Relaxed structures: Pb

Films of Pb with (0001) faces were cut to different thicknesses. Each has the bulk's composition, and bare surfaces. The in-plane lattice was held at the bulk's, and all atoms relaxed.

The (0001) surface of Pb (P63/mmc), 8.7 Å film, relaxed in PBEsol (Quantum ESPRESSO):
3
Lattice="3.4408 0 0 -1.7204 2.9798 0 0 0 18.8318" pbc="T T F"
Pb 1.72 0.993 6.531
Pb 0 1.987 9.416
Pb 1.72 0.993 12.301

The (0001) surface of Pb (P63/mmc), 8.7 Å film, relaxed in PBE (VASP):
3
Lattice="3.5107 0 0 -1.7553 3.0403 0 0 0 18.8318" pbc="T T F"
Pb 1.755 1.013 6.48
Pb 0 2.027 9.416
Pb 1.755 1.013 12.351

The (0001) surface of Pb (P63/mmc), 8.7 Å film, relaxed in optB88-vdW (SIESTA):
3
Lattice="3.5441 0 0 -1.772 3.0692 0 0 0 18.8318" pbc="T T F"
Pb 1.772 1.023 6.457
Pb 0 2.046 9.416
Pb 1.772 1.023 12.375

The (0001) surface of Pb (P63/mmc), 11.7 Å film, relaxed in PBEsol (Quantum ESPRESSO):
4
Lattice="3.4408 0 0 -1.7204 2.9798 0 0 0 21.7478" pbc="T T F"
Pb 1.72 0.993 6.604
Pb 0 1.987 9.362
Pb 1.72 0.993 12.385
Pb 0 1.987 15.144

The (0001) surface of Pb (P63/mmc), 11.7 Å film, relaxed in PBE (VASP):
4
Lattice="3.5107 0 0 -1.7553 3.0403 0 0 0 21.7478" pbc="T T F"
Pb 1.755 1.013 6.512
Pb 0 2.027 9.313
Pb 1.755 1.013 12.435
Pb 0 2.027 15.236

The (0001) surface of Pb (P63/mmc), 11.7 Å film, relaxed in optB88-vdW (SIESTA):
4
Lattice="3.5441 0 0 -1.772 3.0692 0 0 0 21.7478" pbc="T T F"
Pb 1.772 1.023 6.482
Pb 0 2.046 9.302
Pb 1.772 1.023 12.446
Pb 0 2.046 15.266

The (0001) surface of Pb (P63/mmc), 14.6 Å film, relaxed in PBEsol (Quantum ESPRESSO):
5
Lattice="3.4408 0 0 -1.7204 2.9798 0 0 0 24.6637" pbc="T T F"
Pb 1.72 0.993 6.586
Pb 0 1.987 9.37
Pb 1.72 0.993 12.332
Pb 0 1.987 15.294
Pb 1.72 0.993 18.077

The (0001) surface of Pb (P63/mmc), 14.6 Å film, relaxed in optB88-vdW (SIESTA):
5
Lattice="3.5441 0 0 -1.772 3.0692 0 0 0 24.6637" pbc="T T F"
Pb 1.772 1.023 6.422
Pb 0 2.046 9.282
Pb 1.772 1.023 12.332
Pb 0 2.046 15.382
Pb 1.772 1.023 18.241

The (0001) surface of Pb (P63/mmc), 17.5 Å film, relaxed in PBEsol (Quantum ESPRESSO):
6
Lattice="3.4408 0 0 -1.7204 2.9798 0 0 0 27.5796" pbc="T T F"
Pb 1.72 0.993 6.619
Pb 0 1.987 9.384
Pb 1.72 0.993 12.385
Pb 0 1.987 15.194
Pb 1.72 0.993 18.196
Pb 0 1.987 20.961

The (0001) surface of Pb (P63/mmc), 17.5 Å film, relaxed in PBE (VASP):
6
Lattice="3.5107 0 0 -1.7553 3.0403 0 0 0 27.5796" pbc="T T F"
Pb 1.755 1.013 6.479
Pb 0 2.027 9.271
Pb 1.755 1.013 12.358
Pb 0 2.027 15.221
Pb 1.755 1.013 18.308
Pb 0 2.027 21.101

The (0001) surface of Pb (P63/mmc), 17.5 Å film, relaxed in optB88-vdW (SIESTA):
6
Lattice="3.5441 0 0 -1.772 3.0692 0 0 0 27.5796" pbc="T T F"
Pb 1.772 1.023 6.405
Pb 0 2.046 9.231
Pb 1.772 1.023 12.337
Pb 0 2.046 15.242
Pb 1.772 1.023 18.349
Pb 0 2.046 21.174
